Relaxed structures: HfZrSSe3

One point defect at a time was put into a sheet of HfZrSSe3: Zr vacancy; Se vacancy (site 1 of 3). The perfect cell has 48 atoms. Its lattice was held, and the atoms relaxed.

A sheet of HfZrSSe3, relaxed in r2SCAN:
48
Lattice="13.0214 7.5303 0 -13.0214 7.5303 0 0 0 16.2147" pbc="T T F"
Se -1.067 1.883 6.533
Se -7.578 5.648 6.533
Se -1.067 5.648 6.533
Se 5.443 5.648 6.533
Se -7.578 9.413 6.533
Se -1.067 9.413 6.533
Se 5.443 9.413 6.533
Se -1.067 13.178 6.533
S -4.36 3.765 6.722
S 2.15 3.765 6.722
S -10.871 7.53 6.722
S -4.36 7.53 6.722
S 2.15 7.53 6.722
S 8.661 7.53 6.722
S -4.36 11.295 6.722
S 2.15 11.295 6.722
Zr 3.244 1.883 8.084
Hf -6.491 3.765 8.103
Hf 0.02 3.765 8.103
Zr -3.266 5.648 8.084
Zr 3.244 5.648 8.084
Zr 9.755 5.648 8.084
Hf -13.001 7.53 8.103
Hf -6.491 7.53 8.103
Hf 0.02 7.53 8.103
Hf 6.531 7.53 8.103
Zr -3.266 9.413 8.084
Zr 3.244 9.413 8.084
Zr 9.755 9.413 8.084
Hf -6.491 11.295 8.103
Hf 0.02 11.295 8.103
Zr 3.244 13.178 8.084
Se 1.061 1.883 9.681
Se -2.153 3.765 9.67
Se 4.358 3.765 9.67
Se -5.45 5.648 9.681
Se 1.061 5.648 9.681
Se 7.571 5.648 9.681
Se -8.663 7.53 9.67
Se -2.153 7.53 9.67
Se 4.358 7.53 9.67
Se 10.869 7.53 9.67
Se -5.45 9.413 9.681
Se 1.061 9.413 9.681
Se 7.571 9.413 9.681
Se -2.153 11.295 9.67
Se 4.358 11.295 9.67
Se 1.061 13.178 9.681

A sheet of HfZrSSe3, relaxed in PBEsol:
48
Lattice="12.7895 7.4046 0 -12.7895 7.4046 0 0 0 16.2147" pbc="T T F"
Se -1.051 1.851 6.514
Se -7.445 5.553 6.514
Se -1.051 5.553 6.514
Se 5.344 5.553 6.514
Se -7.445 9.256 6.514
Se -1.051 9.256 6.514
Se 5.344 9.256 6.514
Se -1.051 12.958 6.514
S -4.278 3.702 6.707
S 2.116 3.702 6.707
S -10.673 7.405 6.707
S -4.278 7.405 6.707
S 2.116 7.405 6.707
S 8.511 7.405 6.707
S -4.278 11.107 6.707
S 2.116 11.107 6.707
Zr 3.186 1.851 8.082
Hf -6.377 3.702 8.101
Hf 0.018 3.702 8.101
Zr -3.208 5.553 8.082
Zr 3.186 5.553 8.082
Zr 9.581 5.553 8.082
Hf -12.771 7.405 8.101
Hf -6.377 7.405 8.101
Hf 0.018 7.405 8.101
Hf 6.413 7.405 8.101
Zr -3.208 9.256 8.082
Zr 3.186 9.256 8.082
Zr 9.581 9.256 8.082
Hf -6.377 11.107 8.101
Hf 0.018 11.107 8.101
Zr 3.186 12.958 8.082
Se 1.043 1.851 9.697
Se -2.116 3.702 9.69
Se 4.279 3.702 9.69
Se -5.352 5.553 9.697
Se 1.043 5.553 9.697
Se 7.438 5.553 9.697
Se -8.511 7.405 9.69
Se -2.116 7.405 9.69
Se 4.279 7.405 9.69
Se 10.674 7.405 9.69
Se -5.352 9.256 9.697
Se 1.043 9.256 9.697
Se 7.438 9.256 9.697
Se -2.116 11.107 9.69
Se 4.279 11.107 9.69
Se 1.043 12.958 9.697

A sheet of HfZrSSe3, relaxed in r2SCAN+D3(BJ)-ATM:
48
Lattice="12.9726 7.5026 0 -12.9726 7.5026 0 0 0 16.2147" pbc="T T F"
Se -1.063 1.876 6.529
Se -7.549 5.627 6.529
Se -1.063 5.627 6.529
Se 5.423 5.627 6.529
Se -7.549 9.378 6.529
Se -1.063 9.378 6.529
Se 5.423 9.378 6.529
Se -1.063 13.13 6.529
S -4.344 3.751 6.717
S 2.142 3.751 6.717
S -10.83 7.503 6.717
S -4.344 7.503 6.717
S 2.142 7.503 6.717
S 8.629 7.503 6.717
S -4.344 11.254 6.717
S 2.142 11.254 6.717
Zr 3.232 1.876 8.083
Hf -6.467 3.751 8.103
Hf 0.019 3.751 8.103
Zr -3.254 5.627 8.083
Zr 3.232 5.627 8.083
Zr 9.718 5.627 8.083
Hf -12.954 7.503 8.103
Hf -6.467 7.503 8.103
Hf 0.019 7.503 8.103
Hf 6.505 7.503 8.103
Zr -3.254 9.378 8.083
Zr 3.232 9.378 8.083
Zr 9.718 9.378 8.083
Hf -6.467 11.254 8.103
Hf 0.019 11.254 8.103
Zr 3.232 13.13 8.083
Se 1.057 1.876 9.684
Se -2.145 3.751 9.674
Se 4.342 3.751 9.674
Se -5.429 5.627 9.684
Se 1.057 5.627 9.684
Se 7.544 5.627 9.684
Se -8.631 7.503 9.674
Se -2.145 7.503 9.674
Se 4.342 7.503 9.674
Se 10.828 7.503 9.674
Se -5.429 9.378 9.684
Se 1.057 9.378 9.684
Se 7.544 9.378 9.684
Se -2.145 11.254 9.674
Se 4.342 11.254 9.674
Se 1.057 13.13 9.684

A neutral Zr vacancy in a sheet of HfZrSSe3, 48-atom cell, relaxed in r2SCAN:
47
Lattice="13.0214 7.5303 0 -13.0214 7.5303 0 0 0 16.2147" pbc="T T F"
Se -1.065 1.883 6.425
Se -1.055 5.687 6.443
Se -1.055 13.138 6.443
Se -1.079 9.413 6.506
Se 5.427 9.413 6.508
S 2.126 3.89 6.577
Se 5.553 5.512 6.567
Se -7.469 5.784 6.567
S -10.896 7.405 6.577
S -4.364 3.78 6.664
S 8.657 7.516 6.664
S 2.162 7.604 6.669
S 2.162 11.221 6.669
S -4.41 7.563 6.768
S -4.41 11.263 6.768
Zr 3.167 5.622 7.869
Zr 3.167 13.203 7.869
Zr -3.222 1.883 7.988
Hf 0.131 3.697 8.018
Zr -3.143 5.599 7.99
Hf 0.038 7.519 8.05
Hf -12.89 7.599 8.018
Hf 6.523 7.561 8.047
Hf 0.038 11.307 8.05
Hf 6.523 11.265 8.047
Zr -3.143 13.226 7.99
Zr -3.217 9.413 8.104
Se -8.826 9.413 8.155
Zr 3.248 9.413 8.184
Hf 6.7 3.918 8.344
Hf -6.322 7.378 8.344
Se 0.984 1.883 9.587
Se -2.153 3.764 9.589
Se 1.104 5.637 9.601
Se -2.109 7.494 9.639
Se 4.373 7.464 9.617
Se 10.868 7.531 9.589
Se 7.594 9.413 9.619
Se -2.109 11.331 9.639
Se 4.373 11.362 9.617
Se 1.104 13.189 9.601
Se 4.372 3.732 9.664
Se -8.65 7.564 9.664
Se 1.042 9.413 9.669
Se -5.37 5.552 9.76
Se 7.652 5.743 9.76
Se -5.378 9.413 9.764

A neutral Zr vacancy in a sheet of HfZrSSe3, 48-atom cell, relaxed in PBEsol:
47
Lattice="12.7895 7.4046 0 -12.7895 7.4046 0 0 0 16.2147" pbc="T T F"
Se -1.031 1.851 6.42
Se -1.012 5.572 6.417
Se -1.012 12.939 6.417
Se 5.445 5.427 6.537
Se -7.345 5.68 6.537
Se -1.056 9.256 6.471
Se 5.32 9.256 6.481
S -4.281 3.711 6.631
S 8.508 7.396 6.631
S 2.153 3.741 6.651
S -10.637 7.366 6.651
S -4.336 7.43 6.73
S 2.138 7.467 6.657
S 2.138 11.044 6.657
S -4.336 11.082 6.73
Zr 3.132 5.535 7.913
Zr 3.132 12.976 7.913
Zr -3.165 1.851 7.979
Hf 0.119 3.643 8.039
Zr -3.091 5.512 7.967
Hf 0.038 7.395 8.035
Hf 6.413 7.433 8.03
Hf -12.67 7.464 8.039
Hf 0.038 11.116 8.035
Hf 6.413 11.078 8.03
Zr -3.091 13 7.967
Zr -3.171 9.256 8.072
Se -8.781 9.256 8.203
Zr 3.19 9.256 8.172
Hf 6.555 3.843 8.314
Hf -6.235 7.264 8.314
Se 0.952 1.851 9.635
Se -2.131 3.707 9.605
Se 1.076 5.556 9.628
Se 4.304 7.347 9.643
Se -2.082 7.37 9.634
Se 10.658 7.4 9.605
Se 7.466 9.256 9.625
Se -2.082 11.142 9.634
Se 4.304 11.164 9.643
Se 1.076 12.956 9.628
Se 4.295 3.716 9.709
Se -5.268 5.46 9.745
Se 7.521 5.647 9.745
Se -8.495 7.391 9.709
Se 1.017 9.256 9.674
Se -5.285 9.256 9.754

A neutral Se vacancy (site 1 of 3) in a sheet of HfZrSSe3, 48-atom cell, spin-polarized, relaxed in r2SCAN:
47
Lattice="13.0214 7.5303 0 -13.0214 7.5303 0 0 0 16.2147" pbc="T T F"
Se -1.154 5.807 6.419
Se -7.405 9.413 6.434
Se -1.154 13.019 6.419
Se -1.009 1.883 6.545
Se 5.461 5.638 6.548
Se -7.561 5.658 6.548
Se 5.445 9.413 6.532
Se -1.077 9.413 6.574
S -4.371 3.789 6.732
S 2.139 7.543 6.736
S 8.65 7.506 6.732
S 2.139 11.282 6.736
S 2.11 3.683 6.781
S -4.347 7.548 6.762
S -10.911 7.613 6.781
S -4.347 11.278 6.762
Hf -0.137 4.029 7.835
Hf -0.137 14.797 7.835
Zr -9.468 9.413 7.869
Zr 3.244 5.657 8.076
Hf 6.519 7.541 8.106
Zr 3.258 9.413 8.098
Zr 9.726 9.413 8.061
Hf 6.519 11.285 8.106
Zr 3.244 13.168 8.076
Zr 9.68 5.615 8.161
Zr -3.342 5.681 8.161
Hf -6.427 7.492 8.167
Hf 0.028 7.6 8.166
Zr -3.266 9.413 8.202
Hf 0.028 11.226 8.166
Hf -6.427 11.334 8.167
Se -2.049 3.743 9.602
Se 4.323 3.701 9.63
Se 1.017 5.569 9.629
Se -8.699 7.594 9.63
Se 10.973 7.552 9.602
Se 1.017 13.257 9.629
Se -2.139 7.514 9.738
Se 4.35 7.508 9.686
Se 7.592 9.413 9.697
Se -2.139 11.312 9.738
Se 4.35 11.318 9.686
Se -5.464 5.631 9.77
Se 7.558 5.665 9.77
Se -5.461 9.413 9.755
Se 1.081 9.413 9.763

A neutral Se vacancy (site 1 of 3) in a sheet of HfZrSSe3, 48-atom cell, spin-polarized, relaxed in PBEsol:
47
Lattice="12.7895 7.4046 0 -12.7895 7.4046 0 0 0 16.2147" pbc="T T F"
Se -1.148 5.728 6.416
Se -7.255 9.256 6.428
Se -1.148 12.784 6.416
Se -0.999 1.851 6.506
Se 5.369 5.539 6.526
Se -7.421 5.568 6.526
Se 5.344 9.256 6.503
Se -1.068 9.256 6.568
S 2.08 3.627 6.739
S -4.288 3.736 6.714
S 2.098 7.422 6.717
S 8.501 7.371 6.714
S -10.71 7.48 6.739
S 2.098 11.09 6.717
S -4.263 7.424 6.76
S -4.263 11.088 6.76
Hf -0.131 3.956 7.829
Hf -0.131 14.555 7.829
Zr -9.307 9.256 7.859
Zr 9.549 9.256 8.041
Zr 3.187 5.566 8.057
Hf 6.402 7.418 8.101
Zr 3.205 9.256 8.096
Hf 6.402 11.093 8.101
Zr 3.187 12.945 8.057
Zr 9.51 5.522 8.177
Zr -3.28 5.585 8.177
Hf -6.317 7.365 8.178
Hf 0.029 7.475 8.178
Zr -3.209 9.256 8.221
Hf 0.029 11.037 8.178
Hf -6.317 11.146 8.178
Se 4.231 3.635 9.641
Se -2.008 3.673 9.615
Se 1.005 5.463 9.642
Se 10.782 7.434 9.615
Se -8.558 7.472 9.641
Se 1.005 13.049 9.642
Se 4.268 7.378 9.698
Se 7.463 9.256 9.709
Se 4.268 11.133 9.698
Se -5.369 5.531 9.793
Se 7.42 5.576 9.793
Se -2.101 7.385 9.774
Se -5.367 9.256 9.788
Se 1.073 9.256 9.79
Se -2.101 11.126 9.774

A neutral Se vacancy (site 1 of 3) in a sheet of HfZrSSe3, 48-atom cell, spin-polarized, relaxed in r2SCAN+D3(BJ)-ATM:
47
Lattice="12.9726 7.5026 0 -12.9726 7.5026 0 0 0 16.2147" pbc="T T F"
Se -1.151 5.786 6.42
Se -7.376 9.378 6.435
Se -1.151 12.971 6.42
Se -1.008 1.876 6.535
Se -7.531 5.638 6.544
Se 5.442 5.616 6.544
Se 5.424 9.378 6.527
Se -1.074 9.378 6.574
S -4.354 3.777 6.727
S 2.129 7.516 6.73
S 8.619 7.477 6.727
S 2.129 11.241 6.73
S 2.104 3.672 6.767
S -4.331 7.52 6.761
S -10.868 7.582 6.767
S -4.331 11.236 6.761
Hf -0.134 4.009 7.834
Hf -0.134 14.747 7.834
Zr -9.438 9.378 7.867
Zr 3.232 5.638 8.074
Hf 6.495 7.513 8.105
Zr 3.246 9.378 8.097
Zr 9.689 9.378 8.059
Hf 6.495 11.243 8.105
Zr 3.232 13.119 8.074
Zr 9.646 5.595 8.165
Zr -3.327 5.659 8.165
Hf -6.405 7.464 8.171
Hf 0.027 7.571 8.169
Zr -3.254 9.378 8.206
Hf 0.027 11.185 8.169
Hf -6.405 11.292 8.171
Se -2.038 3.726 9.606
Se 4.301 3.686 9.633
Se 1.015 5.543 9.632
Se 10.935 7.528 9.606
Se -8.672 7.568 9.633
Se 1.015 13.213 9.632
Se -2.131 7.486 9.746
Se 4.333 7.48 9.688
Se 7.565 9.378 9.7
Se -2.131 11.271 9.746
Se 4.333 11.276 9.688
Se -5.444 5.609 9.774
Se 7.529 5.645 9.774
Se -5.442 9.378 9.762
Se 1.079 9.378 9.768
